Relaxed structures: HgSbTeI

Films of HgSbTeI with (010) faces were cut to different thicknesses. Each has the bulk's composition, and bare surfaces. Indices refer to the conventional cell of the ordered crystal (Cm). The in-plane lattice was held at the bulk's, and all atoms relaxed.

The (010) surface of HgSbTeI (Cm), 4.2 Å film, relaxed in HSE06:
8
Lattice="5.6946 -0.0595 0 -1.1574 12.1487 0 0 0 15.1171" pbc="T T F"
I 2.965 0.676 5.523
Te 0.412 3.562 6.486
Hg 4.952 5.867 7.02
Sb 3.512 8.132 7.451
Sb 4.091 2.057 7.666
Hg 4.374 11.942 8.097
Te -0.167 9.636 8.631
I 2.387 6.75 9.594

The (010) surface of HgSbTeI (Cm), 4.2 Å film, relaxed in PBEsol:
8
Lattice="5.3637 -0.0003 0 -0.9695 12.0888 0 0 0 15.1171" pbc="T T F"
I 2.661 0.52 5.901
Te 0.474 3.533 6.429
Hg 4.81 5.973 6.937
Sb 3.391 8.261 7.309
Sb 3.876 2.217 7.808
Hg 4.325 12.017 8.18
Te -0.011 9.578 8.688
I 2.177 6.564 9.216

The (010) surface of HgSbTeI (Cm), 4.2 Å film, relaxed in r2SCAN:
8
Lattice="5.6096 0.0044 0 -1.0033 12.195 0 0 0 15.1171" pbc="T T F"
I 2.877 0.568 5.803
Te 0.424 3.574 6.403
Hg 4.991 6.015 6.921
Sb 3.581 8.302 7.35
Sb 4.082 2.205 7.767
Hg 4.489 12.112 8.196
Te -0.078 9.671 8.714
I 2.376 6.666 9.314

The (010) surface of HgSbTeI (Cm), 6.4 Å film, relaxed in HSE06:
12
Lattice="5.6946 -0.0595 0 -1.1574 12.1487 0 0 0 17.2342" pbc="T T F"
Hg 4.936 6.09 6.23
I 0.883 11.452 6.349
Te 0.923 4.042 6.365
Sb 3.211 8.175 6.577
Hg 1.146 0.719 8.617
Sb 5.307 2.912 8.617
I 2.125 6.446 8.617
Te 4.725 9.412 8.617
Sb 3.211 8.175 10.657
Te 0.923 4.042 10.869
I 0.883 11.452 10.885
Hg 4.936 6.09 11.005

The (010) surface of HgSbTeI (Cm), 6.4 Å film, relaxed in PBEsol:
12
Lattice="5.3637 -0.0003 0 -0.9695 12.0888 0 0 0 17.2342" pbc="T T F"
Hg 4.72 6.193 6.23
Te 1.028 4.032 6.413
I 1.05 11.319 6.391
Sb 2.943 8.243 6.582
Hg 1.052 0.684 8.617
Sb 4.975 2.987 8.617
I 2.045 6.35 8.617
Te 4.515 9.446 8.617
Sb 2.943 8.243 10.652
Te 1.028 4.032 10.821
I 1.05 11.319 10.843
Hg 4.72 6.193 11.004

The (010) surface of HgSbTeI (Cm), 6.4 Å film, relaxed in r2SCAN:
12
Lattice="5.6096 0.0044 0 -1.0033 12.195 0 0 0 17.2342" pbc="T T F"
Hg 4.934 6.195 6.234
Te 0.981 4.033 6.374
I 1.103 11.54 6.351
Sb 3.185 8.271 6.582
Hg 1.132 0.736 8.617
Sb 5.214 2.993 8.617
I 2.144 6.448 8.617
Te 4.715 9.514 8.617
Sb 3.185 8.271 10.653
Te 0.981 4.033 10.86
I 1.103 11.54 10.883
Hg 4.934 6.195 11

The (010) surface of HgSbTeI (Cm), 8.5 Å film, relaxed in HSE06:
16
Lattice="5.6946 -0.0595 0 -1.1574 12.1487 0 0 0 19.3514" pbc="T T F"
Te 0.338 3.574 6.008
I 2.835 0.525 6.057
Hg 4.969 5.919 6.513
Sb 3.577 8.226 6.998
Sb 4.36 2.255 7.814
Hg -1.116 12.133 8.135
Te -0.318 9.557 8.654
I 2.187 6.492 8.751
I 2.766 0.418 10.6
Te 0.26 3.483 10.698
Hg -0.538 6.059 11.216
Sb 3.781 8.329 11.537
Sb 4.156 2.151 12.353
Hg 4.391 11.994 12.838
I 2.256 6.6 13.294
Te -0.24 9.648 13.343

The (010) surface of HgSbTeI (Cm), 8.5 Å film, relaxed in PBEsol:
16
Lattice="5.3637 -0.0003 0 -0.9695 12.0888 0 0 0 19.3514" pbc="T T F"
Te 0.44 3.535 6.19
I 2.586 0.399 6.265
Hg 4.786 5.975 6.625
Sb 3.406 8.295 7.076
Sb 4.065 2.374 8.018
Hg 0.106 0.052 8.245
I 2.088 6.434 8.78
Te -0.168 9.511 8.812
Te 0.317 3.467 10.539
I 2.573 0.389 10.572
Hg -0.378 6.097 11.106
Sb 3.581 8.418 11.334
Sb 3.891 2.251 12.275
Hg 4.301 12.02 12.727
I 2.101 6.443 13.086
Te -0.045 9.579 13.161

The (010) surface of HgSbTeI (Cm), 8.5 Å film, relaxed in r2SCAN:
16
Lattice="5.6096 0.0044 0 -1.0033 12.195 0 0 0 19.3514" pbc="T T F"
Te 0.385 3.581 6.039
I 2.799 0.466 6.12
Hg 4.996 6.03 6.554
Sb 3.612 8.347 7.038
Sb 4.282 2.358 7.842
Hg 0.038 0.022 8.208
I 2.239 6.505 8.74
Te -0.215 9.605 8.738
I 2.74 0.407 10.611
Te 0.287 3.508 10.614
Hg -0.463 6.12 11.143
Sb 3.78 8.455 11.509
Sb 4.113 2.249 12.314
Hg 4.494 12.127 12.797
I 2.297 6.564 13.232
Te -0.116 9.679 13.312

The (010) surface of HgSbTeI (Cm), 10.6 Å film, relaxed in HSE06:
20
Lattice="5.6946 -0.0595 0 -1.1574 12.1487 0 0 0 21.4685" pbc="T T F"
Te 0.198 3.491 6.275
Hg 4.862 5.882 6.393
I 2.786 0.23 6.452
Sb 3.516 8.241 6.776
Hg 0.608 0.375 8.371
Sb 4.46 2.312 8.398
I 2.121 6.44 8.442
Te -0.385 9.553 8.581
I 2.582 0.029 10.734
Te 0.275 3.631 10.734
Hg 4.901 6.058 10.734
Sb 3.732 8.536 10.734
Te -0.385 9.553 12.888
I 2.121 6.44 13.026
Hg 0.608 0.375 13.098
Sb 4.46 2.312 13.07
Sb 3.516 8.241 14.692
I 2.786 0.23 15.016
Hg 4.862 5.882 15.076
Te 0.198 3.491 15.193

The (010) surface of HgSbTeI (Cm), 10.6 Å film, relaxed in PBEsol:
20
Lattice="5.3637 -0.0003 0 -0.9695 12.0888 0 0 0 21.4685" pbc="T T F"
Te 0.335 3.471 6.38
I 2.648 0.304 6.479
Hg 4.658 5.923 6.495
Sb 3.296 8.268 6.892
Sb 4.118 2.402 8.432
Hg 0.446 0.299 8.465
I 2.041 6.347 8.606
Te -0.175 9.539 8.594
Te 0.36 3.612 10.734
Hg 4.738 6.133 10.734
Sb 3.548 8.594 10.734
I 1.606 12.08 10.734
I 2.041 6.347 12.863
Te -0.175 9.539 12.875
Hg 0.446 0.299 13.004
Sb 4.118 2.402 13.037
Sb 3.296 8.268 14.577
I 2.648 0.304 14.99
Hg 4.658 5.923 14.973
Te 0.335 3.471 15.089

The (010) surface of HgSbTeI (Cm), 10.6 Å film, relaxed in r2SCAN:
20
Lattice="5.6096 0.0044 0 -1.0033 12.195 0 0 0 21.4685" pbc="T T F"
Te 0.27 3.509 6.275
Hg 4.865 5.984 6.401
I 2.793 0.227 6.456
Sb 3.484 8.325 6.799
Hg 0.58 0.382 8.397
Sb 4.397 2.421 8.388
I 2.164 6.437 8.478
Te -0.287 9.603 8.561
Te 0.328 3.658 10.734
Hg 4.919 6.189 10.734
Sb 3.742 8.668 10.734
I 1.617 12.189 10.734
Te -0.287 9.603 12.907
I 2.164 6.437 12.99
Hg 0.58 0.382 13.071
Sb 4.397 2.421 13.08
Sb 3.484 8.325 14.669
I 2.793 0.227 15.012
Hg 4.865 5.984 15.067
Te 0.27 3.509 15.193
